Relaxed structures: Mg2Cd4SeTe5

One point defect at a time was put into Mg2Cd4SeTe5: Cd vacancy (site 4 of 4); Cd-on-Te antisite (site 2 of 5). The perfect cell has 48 atoms. Its lattice was held, and the atoms relaxed.

Mg2Cd4SeTe5 (P3m1), relaxed in r2SCAN+D3(BJ):
{"group": "P3m1", "cell": {"a": 4.542, "c": 22.152}, "sites": [["Cd", "1a", 0, 0, 0.3228], ["Cd", "1b", "1/3", "2/3", 0.0062], ["Cd", "1b", "1/3", "2/3", 0.4949], ["Cd", "1c", "2/3", "1/3", 0.667], ["Mg", "1a", 0, 0, 0.8351], ["Mg", "1c", "2/3", "1/3", 0.1743], ["Se", "1c", "2/3", "1/3", 0.2898], ["Te", "1a", 0, 0, 0.4501], ["Te", "1a", 0, 0, 0.9605], ["Te", "1b", "1/3", "2/3", 0.1332], ["Te", "1b", "1/3", "2/3", 0.6219], ["Te", "1c", "2/3", "1/3", 0.7942]]}

A neutral Cd vacancy (site 4 of 4) in Mg2Cd4SeTe5 (P3m1), 48-atom cell, relaxed in r2SCAN:
{"group": "P3m1", "cell": {"a": 9.138, "c": 22.287}, "sites": [["Cd", "1b", "1/3", "2/3", 0.0046], ["Cd", "1b", "1/3", "2/3", 0.4963], ["Cd", "1c", "2/3", "1/3", 0.325], ["Cd", "3d", 0.1665, 0.333, 0.3238], ["Cd", "3d", 0.3326, 0.1663, 0.0053], ["Cd", "3d", 0.333, 0.1665, 0.5004], ["Cd", "3d", 0.5044, 0.0088, 0.6658], ["Mg", "1a", 0, 0, 0.1741], ["Mg", "1c", "2/3", "1/3", 0.833], ["Mg", "3d", 0.0001, 0.5, 0.1744], ["Mg", "3d", 0.1599, 0.3198, 0.8318], ["Se", "1a", 0, 0, 0.2898], ["Se", "3d", 0.5002, 0.0004, 0.2903], ["Te", "1a", 0, 0, 0.7831], ["Te", "1b", "1/3", "2/3", 0.1324], ["Te", "1b", "1/3", "2/3", 0.6229], ["Te", "1c", "2/3", "1/3", 0.4532], ["Te", "1c", "2/3", "1/3", 0.9595], ["Te", "3d", 0.0016, 0.5008, 0.7932], ["Te", "3d", 0.1659, 0.3318, 0.4513], ["Te", "3d", 0.1665, 0.333, 0.9588], ["Te", "3d", 0.3118, 0.1559, 0.6254], ["Te", "3d", 0.3335, 0.1667, 0.1327]]}

A neutral Cd vacancy (site 4 of 4) in Mg2Cd4SeTe5 (P3m1), 48-atom cell, relaxed in PBEsol:
{"group": "P3m1", "cell": {"a": 9.066, "c": 22.101}, "sites": [["Cd", "1b", "1/3", "2/3", 0.0035], ["Cd", "1b", "1/3", "2/3", 0.4968], ["Cd", "1c", "2/3", "1/3", 0.3264], ["Cd", "3d", 0.1665, 0.333, 0.3249], ["Cd", "3d", 0.3326, 0.1663, 0.005], ["Cd", "3d", 0.3328, 0.1664, 0.5015], ["Cd", "3d", 0.5055, 0.0109, 0.6645], ["Mg", "1a", 0, 0, 0.1746], ["Mg", "1c", "2/3", "1/3", 0.8322], ["Mg", "3d", 0.0004, 0.5002, 0.1749], ["Mg", "3d", 0.1579, 0.3157, 0.8308], ["Se", "1a", 0, 0, 0.2912], ["Se", "3d", 0.5002, 0.0005, 0.2917], ["Te", "1a", 0, 0, 0.7766], ["Te", "1b", "1/3", "2/3", 0.1312], ["Te", "1b", "1/3", "2/3", 0.6232], ["Te", "1c", "2/3", "1/3", 0.4546], ["Te", "1c", "2/3", "1/3", 0.9596], ["Te", "3d", 0.0026, 0.5013, 0.792], ["Te", "3d", 0.1658, 0.3315, 0.4523], ["Te", "3d", 0.1662, 0.3324, 0.9585], ["Te", "3d", 0.3062, 0.1531, 0.6264], ["Te", "3d", 0.3335, 0.1667, 0.1321]]}

A neutral Cd vacancy (site 4 of 4) in Mg2Cd4SeTe5 (P3m1), 48-atom cell, relaxed in r2SCAN+D3(BJ):
{"group": "P3m1", "cell": {"a": 9.084, "c": 22.152}, "sites": [["Cd", "1b", "1/3", "2/3", 0.0042], ["Cd", "1b", "1/3", "2/3", 0.4964], ["Cd", "1c", "2/3", "1/3", 0.3252], ["Cd", "3d", 0.1665, 0.333, 0.3238], ["Cd", "3d", 0.3324, 0.1662, 0.0053], ["Cd", "3d", 0.3328, 0.1664, 0.5012], ["Cd", "3d", 0.5051, 0.0103, 0.6656], ["Mg", "1a", 0, 0, 0.1741], ["Mg", "1c", "2/3", "1/3", 0.8329], ["Mg", "3d", 0.0002, 0.5001, 0.1744], ["Mg", "3d", 0.159, 0.318, 0.8313], ["Se", "1a", 0, 0, 0.2899], ["Se", "3d", 0.5003, 0.0005, 0.2905], ["Te", "1a", 0, 0, 0.7805], ["Te", "1b", "1/3", "2/3", 0.1322], ["Te", "1b", "1/3", "2/3", 0.6231], ["Te", "1c", "2/3", "1/3", 0.4537], ["Te", "1c", "2/3", "1/3", 0.9595], ["Te", "3d", 0.0019, 0.501, 0.7933], ["Te", "3d", 0.1658, 0.3315, 0.4514], ["Te", "3d", 0.1664, 0.3327, 0.9584], ["Te", "3d", 0.3076, 0.1538, 0.6262], ["Te", "3d", 0.3335, 0.1667, 0.1328]]}

A neutral Cd-on-Te antisite (site 2 of 5) in Mg2Cd4SeTe5 (P3m1), 48-atom cell, relaxed in r2SCAN:
{"group": "P3m1", "cell": {"a": 9.138, "c": 22.287}, "sites": [["Cd", "1a", 0, 0, 0.3149], ["Cd", "1a", 0, 0, 0.4469], ["Cd", "1b", "1/3", "2/3", 0.6676], ["Cd", "1c", "2/3", "1/3", 0.0067], ["Cd", "1c", "2/3", "1/3", 0.4965], ["Cd", "3d", 0.0026, 0.5013, 0.3241], ["Cd", "3d", 0.1657, 0.3313, 0.4929], ["Cd", "3d", 0.1666, 0.3332, 0.0063], ["Cd", "3d", 0.3313, 0.1657, 0.6666], ["Mg", "1a", 0, 0, 0.8352], ["Mg", "1b", "1/3", "2/3", 0.1744], ["Mg", "3d", 0.3336, 0.1668, 0.1749], ["Mg", "3d", 0.5002, 0.0004, 0.8354], ["Se", "1b", "1/3", "2/3", 0.2897], ["Se", "3d", 0.3351, 0.1675, 0.2909], ["Te", "1a", 0, 0, 0.9608], ["Te", "1b", "1/3", "2/3", 0.7955], ["Te", "1c", "2/3", "1/3", 0.134], ["Te", "1c", "2/3", "1/3", 0.623], ["Te", "3d", 0.1664, 0.3329, 0.1336], ["Te", "3d", 0.1669, 0.3338, 0.6207], ["Te", "3d", 0.3332, 0.1666, 0.7941], ["Te", "3d", 0.5002, 0.0003, 0.9611], ["Te", "3d", 0.5004, 0.0009, 0.4509]]}

A neutral Cd-on-Te antisite (site 2 of 5) in Mg2Cd4SeTe5 (P3m1), 48-atom cell, relaxed in PBEsol:
{"group": "P3m1", "cell": {"a": 9.066, "c": 22.101}, "sites": [["Cd", "1a", 0, 0, 0.3152], ["Cd", "1a", 0, 0, 0.4473], ["Cd", "1b", "1/3", "2/3", 0.667], ["Cd", "1c", "2/3", "1/3", 0.007], ["Cd", "1c", "2/3", "1/3", 0.4964], ["Cd", "3d", 0.003, 0.5015, 0.3243], ["Cd", "3d", 0.1663, 0.3327, 0.4929], ["Cd", "3d", 0.1665, 0.3331, 0.0061], ["Cd", "3d", 0.3314, 0.1657, 0.6659], ["Mg", "1a", 0, 0, 0.8349], ["Mg", "1b", "1/3", "2/3", 0.1745], ["Mg", "3d", 0.333, 0.1665, 0.1755], ["Mg", "3d", 0.5003, 0.0006, 0.8353], ["Se", "1b", "1/3", "2/3", 0.2906], ["Se", "3d", 0.3347, 0.1674, 0.2924], ["Te", "1a", 0, 0, 0.9611], ["Te", "1b", "1/3", "2/3", 0.7946], ["Te", "1c", "2/3", "1/3", 0.134], ["Te", "1c", "2/3", "1/3", 0.6228], ["Te", "3d", 0.1664, 0.3327, 0.1331], ["Te", "3d", 0.1669, 0.3338, 0.6203], ["Te", "3d", 0.3332, 0.1666, 0.793], ["Te", "3d", 0.5003, 0.0006, 0.9616], ["Te", "3d", 0.5006, 0.0012, 0.4511]]}

A neutral Cd-on-Te antisite (site 2 of 5) in Mg2Cd4SeTe5 (P3m1), 48-atom cell, relaxed in r2SCAN+D3(BJ):
{"group": "P3m1", "cell": {"a": 9.084, "c": 22.152}, "sites": [["Cd", "1a", 0, 0, 0.3154], ["Cd", "1a", 0, 0, 0.4462], ["Cd", "1b", "1/3", "2/3", 0.6675], ["Cd", "1c", "2/3", "1/3", 0.0068], ["Cd", "1c", "2/3", "1/3", 0.4965], ["Cd", "3d", 0.0024, 0.5012, 0.3239], ["Cd", "3d", 0.1653, 0.3305, 0.4927], ["Cd", "3d", 0.1666, 0.3332, 0.0065], ["Cd", "3d", 0.3311, 0.1656, 0.6667], ["Mg", "1a", 0, 0, 0.8352], ["Mg", "1b", "1/3", "2/3", 0.1744], ["Mg", "3d", 0.3336, 0.1668, 0.1751], ["Mg", "3d", 0.5002, 0.0004, 0.8354], ["Se", "1b", "1/3", "2/3", 0.2899], ["Se", "3d", 0.3352, 0.1676, 0.2911], ["Te", "1a", 0, 0, 0.9608], ["Te", "1b", "1/3", "2/3", 0.7954], ["Te", "1c", "2/3", "1/3", 0.1341], ["Te", "1c", "2/3", "1/3", 0.6231], ["Te", "3d", 0.1664, 0.3328, 0.1338], ["Te", "3d", 0.1668, 0.3337, 0.6204], ["Te", "3d", 0.3331, 0.1666, 0.7942], ["Te", "3d", 0.5001, 0.0003, 0.9611], ["Te", "3d", 0.5004, 0.0009, 0.4508]]}
